Orthorhombic GaVSe4 from first principles

GaVSe4 was modelled from GaVO4 (Cmmm; itself made from GeO2 by substitution) by replacing O by Se.

The geometry is from PBEsol (VASP, 520 eV cutoff) under symmetry constraints. Single-point runs followed with PBE+U (GPAW; U = 3.25 eV on V 3d).

Computing times, on virtual CPUs of a shared server
Method | k-points | One run
PBEsol (VASP) | 7×7×11 | not given
PBE+U (GPAW) | 7×7×11 | 3.7 min on 8 CPUs
r2SCAN (VASP) | 7×7×11 | not given
One run is the wall time to compute the 6-atom cell from scratch, at fixed geometry with those k-points, plus any analysis of its bands, orbitals and charges, which differs between methods.

A machine-learned potential finds that this structure, once disturbed, distorts and gains at least 113 meV per atom. The density of states is a broadened average over interpolated bands, and can be 20% or more from the value at the Fermi level itself. The spins were started parallel, and another order may lie lower.

data_GaVSe4
_symmetry_space_group_name_H-M 'Cmmm'
_symmetry_Int_Tables_number 65
_cell_length_a 8.267
_cell_length_b 8.689
_cell_length_c 3.593
_cell_angle_alpha 90
_cell_angle_beta 90
_cell_angle_gamma 90
loop_
_atom_site_label
_atom_site_fract_x
_atom_site_fract_y
_atom_site_fract_z
Se1 0 0.3083 0
Se2 0.204 0 0.5
V1 0 0.5 0.5
Ga1 0 0 0

Property | Method and value
Formation energy (eV/atom) | PBEsol gives −0.347
Spin moment per atom (μB) | PBEsol gives 0.03, PBE+U gives 0.14
Volume per atom (Å³) | PBEsol gives 21.51
Density of states at E_F (states/eV per atom) | PBEsol gives 0.57, PBE+U gives 0.53

It has no band gap in PBEsol, and the states at the Fermi level are mainly V d and Se p.